Relaxed structures: CoGeOS

In CoGeOS, every Co atom was replaced by Fe, Ni or Cu. Each began in the structure of CoGeOS, and the atoms and the lattice relaxed within its symmetry.

CoGeOS (P4/nmm), unstable to distortion according to a learned potential, relaxed in rev-vdW-DF2 (VASP):
{"group": "P4/nmm", "origin": 2, "cell": {"a": 3.321, "c": 12.343}, "sites": [["Co", "2c", 0.25, 0.25, 0.5576], ["Ge", "2c", 0.25, 0.25, 0.0919], ["O", "2a", 0.25, 0.75, 0], ["S", "2c", 0.25, 0.25, 0.387]]}

CoGeOS (P4/nmm), unstable to distortion according to a learned potential, relaxed in vdW-DF3-opt2 (Quantum ESPRESSO):
{"group": "P4/nmm", "origin": 2, "cell": {"a": 3.315, "c": 12.22}, "sites": [["Co", "2c", 0.25, 0.25, 0.5578], ["Ge", "2c", 0.25, 0.25, 0.0928], ["O", "2a", 0.25, 0.75, 0], ["S", "2c", 0.25, 0.25, 0.3862]]}

FeGeOS (P4/nmm), spin-polarized, unstable to distortion according to a learned potential, relaxed in rev-vdW-DF2 (VASP):
{"group": "P4/nmm", "origin": 2, "cell": {"a": 3.411, "c": 12.395}, "sites": [["Fe", "2c", 0.25, 0.25, 0.5713], ["Ge", "2c", 0.25, 0.25, 0.0897], ["O", "2a", 0.25, 0.75, 0], ["S", "2c", 0.25, 0.25, 0.3878]]}

NiGeOS (P4/nmm), unstable to distortion according to a learned potential, relaxed in rev-vdW-DF2 (VASP):
{"group": "P4/nmm", "origin": 2, "cell": {"a": 3.368, "c": 12.186}, "sites": [["Ge", "2c", 0.25, 0.25, 0.0921], ["Ni", "2c", 0.25, 0.25, 0.5664], ["O", "2a", 0.25, 0.75, 0], ["S", "2c", 0.25, 0.25, 0.3868]]}

CuGeOS (P4/nmm), unstable to distortion according to a learned potential, relaxed in vdW-DF3-opt2 (Quantum ESPRESSO):
{"group": "P4/nmm", "origin": 2, "cell": {"a": 3.444, "c": 11.848}, "sites": [["Cu", "2c", 0.25, 0.25, 0.5865], ["Ge", "2c", 0.25, 0.25, 0.0931], ["O", "2a", 0.25, 0.75, 0], ["S", "2c", 0.25, 0.25, 0.3889]]}
